Relaxed structures: PtSi

In PtSi, every Si atom was replaced by Al or Ge. Each began in the structure of PtSi, and the atoms and the lattice relaxed within its symmetry.

PtAl (Pnma), relaxed in PBEsol (VASP):
{"group": "Pnma", "cell": {"a": 5.414, "b": 4.109, "c": 5.442}, "sites": [["Al", "4c", 0.1631, 0.25, 0.373], ["Pt", "4c", 0.0354, 0.25, 0.8208]]}

PtGe (Pnma), relaxed in PBEsol (VASP):
{"group": "Pnma", "cell": {"a": 5.745, "b": 3.701, "c": 6.086}, "sites": [["Ge", "4c", 0.1848, 0.25, 0.4119], ["Pt", "4c", 0.0008, 0.25, 0.8089]]}

PtAl (Pnma), held on the lattice of PtSi, relaxed in PBEsol (VASP):
{"group": "Pnma", "cell": {"a": 5.572, "b": 3.609, "c": 5.922}, "sites": [["Al", "4c", 0.1752, 0.25, 0.4107], ["Pt", "4c", 0.0172, 0.25, 0.809]]}
